Crystal record: Y5SbP4 (Immm)

This crystal was derived from Y5SbBi4 (Immm) by replacing Bi by P.

Method
We optimised the atoms and lattice with plane-wave r2SCAN, keeping the symmetry. For comparison we relaxed it with PBEsol and the machine-learned potential SevenNet-l3i5.

Computing times, on virtual CPUs of a shared AMD EPYC server
Method | k-points | One run
r2SCAN | 9×9×9 | 2.8 min on 1 CPU
PBEsol | 9×9×9 | 96 s on 1 CPU
HSE06 | 9×9×9 | 63 s on 16 CPUs
SevenNet-l3i5 | n/a | under 1 s on 1 CPU
One run is the wall time to compute the 10-atom cell from scratch, at fixed geometry with those k-points, plus any analysis of its bands, orbitals and charges, which differs between methods.

The formation energy's elemental references include orthorhombic P. The density of states is a broadened average over interpolated bands, and can be 20% or more from the value at the Fermi level itself.

Structure
The crystal is orthorhombic (Immm). Its primitive cell in JSON:
{"lattice_angstrom": [[-4.0702, 0.0, 0.0], [0.0, 5.8181, 0.0], [2.0351, -2.909, -10.2616]], "species": ["Y", "Y", "Y", "Y", "Y", "Sb", "P", "P", "P", "P"], "fractional": [[0.0, 0.0, 0.0], [0.8015, 0.8015, 0.603], [0.1985, 0.1985, 0.397], [0.6097, 0.6097, 0.2194], [0.3903, 0.3903, 0.7806], [0.0, 0.5, 0.0], [0.3987, 0.8987, 0.7974], [0.6013, 0.1013, 0.2026], [0.2036, 0.7036, 0.4072], [0.7964, 0.2964, 0.5928]]}

Properties
Property | r2SCAN | PBEsol | SevenNet-l3i5
Formation energy (eV/atom) | −1.752 | −1.550 | −1.515
Volume per atom (Å³) | 24.30 | 23.28 | 24.26
Bulk modulus (GPa) | n/a | 85 | 82
Density of states at E_F (states/eV per atom) | 0.10 | 0.14 | n/a
Shear modulus (GPa) | n/a | 54 | 42

It has no band gap in r2SCAN, and the states at the Fermi level are mainly Y d and P p. It has none in HSE06 either.

Stability
At 0 K, r2SCAN finds no imaginary vibration at the zone centre.